Relaxed structures: TaAsP

Films of TaAsP with (001) faces were cut to different thicknesses. Each has the bulk's composition, and bare surfaces. Indices refer to the conventional cell of the ordered crystal (P2/m). The in-plane lattice was held at the bulk's, and all atoms relaxed.

TaAsP (P2/m), relaxed in PBE (GPAW):
{"group": "P2/m", "cell": {"a": 7.706, "b": 3.358, "c": 8.595, "beta": 111.75}, "sites": [["As", "2n", 0.1152, 0.5, 0.6397], ["As", "2n", 0.2041, 0.5, 0.0961], ["P", "2m", 0.3052, 0, 0.4062], ["P", "2m", 0.393, 0, 0.8663], ["Ta", "2m", 0.0399, 0, 0.841], ["Ta", "2n", 0.4617, 0.5, 0.6575]]}

The (001) surface of TaAsP (P2/m), 4.0 Å film, relaxed in PBE (GPAW):
6
Lattice="3.358 0 0 0 7.7052 0 0 0 15.5381" pbc="T T F"
As 1.679 4.304 6.545
Ta 0 2.33 6.782
P 0 7.651 6.943
P 0 6.421 8.595
Ta 0 4.037 8.756
As 1.679 2.063 8.993

The (001) surface of TaAsP (P2/m), 12.0 Å film, relaxed in PBE (GPAW):
18
Lattice="3.358 0 0 0 7.7052 0 0 0 23.5214" pbc="T T F"
Ta 0 2.218 6.611
As 1.679 4.288 6.797
P 0 7.556 6.83
As 1.679 1.855 8.582
P 0 6.612 8.872
Ta 0 3.948 8.959
Ta 1.679 0.087 10.548
As 1.679 5.18 10.618
P 0 2.113 10.981
P 0 7.436 12.54
As 1.679 4.37 12.903
Ta 1.679 1.758 12.973
P 0 2.938 14.65
Ta 0 5.601 14.563
As 1.679 7.695 14.939
P 0 1.994 16.691
As 1.679 5.262 16.725
Ta 0 7.332 16.91

The (001) surface of TaAsP (P2/m), 20.0 Å film, relaxed in PBE (GPAW):
30
Lattice="3.358 0 0 0 7.7052 0 0 0 31.5046" pbc="T T F"
Ta 0 2.224 6.612
As 1.679 4.295 6.796
P 0 7.562 6.82
As 1.679 1.865 8.586
P 0 6.628 8.865
Ta 0 3.955 8.961
Ta 1.679 0.099 10.547
As 1.679 5.19 10.596
P 0 2.117 11.006
P 0 7.426 12.531
As 1.679 4.34 12.854
Ta 1.679 1.727 13.022
Ta 0 5.553 14.479
P 0 2.918 14.685
As 1.679 7.635 14.99
As 1.679 5.098 16.514
P 0 2.11 16.82
Ta 0 7.179 17.025
Ta 1.679 3.301 18.483
As 1.679 0.688 18.651
P 0 5.307 18.974
P 0 2.911 20.499
As 1.679 7.543 20.909
Ta 1.679 4.929 20.958
Ta 0 1.073 22.544
P 0 6.105 22.64
As 1.679 3.163 22.919
As 1.679 0.733 24.709
P 0 5.171 24.685
Ta 0 2.804 24.892
